InGa3As2Sb2 (R3m)

The starting structure is that of GaAs (F-43m), with 1/4 of the Ga replaced by In and 1/2 of the As replaced by Sb in one ordered arrangement.

Method
We optimised the atoms and lattice with plane-wave PBE in VASP, keeping the symmetry. For comparison we relaxed it with the machine-learned potential PET-OMat-S.

Computing times, on virtual CPUs of a shared server
Method | k-points | One run
PBE (VASP) | 10×10×10 | 8.3 min on 2 CPUs
r2SCAN (VASP) | 10×10×10 | 6.4 min on 12 CPUs
PET-OMat-S | n/a | under 1 s on 1 CPU
One run is the wall time to compute the 8-atom cell from scratch, at fixed geometry with those k-points, plus any analysis of its bands, orbitals and charges, which differs between methods.

The density of states is a broadened average over interpolated bands, and can be 20% or more from the value at the Fermi level itself.

Properties
Property | Method and value
Formation energy (eV/atom) | PBE gives −0.206, PET-OMat-S gives −0.192
Bulk modulus (GPa) | PET-OMat-S gives 48
Density of states within 0.4 eV of E_F (states/eV per atom) | PBE gives 0.05

Stability
At 0 K, PET-OMat-S finds no imaginary vibration in a supercell of 32 atoms.

Structure
data_InGa3As2Sb2
_symmetry_space_group_name_H-M 'R3m'
_symmetry_Int_Tables_number 160
_cell_length_a 4.315
_cell_length_b 4.315
_cell_length_c 42.264
_cell_angle_alpha 90
_cell_angle_beta 90
_cell_angle_gamma 120
loop_
_atom_site_label
_atom_site_fract_x
_atom_site_fract_y
_atom_site_fract_z
Ga1 0 0 0.0024
Ga2 0 0 0.2498
Ga3 0 0 0.4976
As1 0 0 0.4388
As2 0 0 0.6865
In1 0 0 0.7501
Sb1 0 0 0.9385
Sb2 0 0 0.1863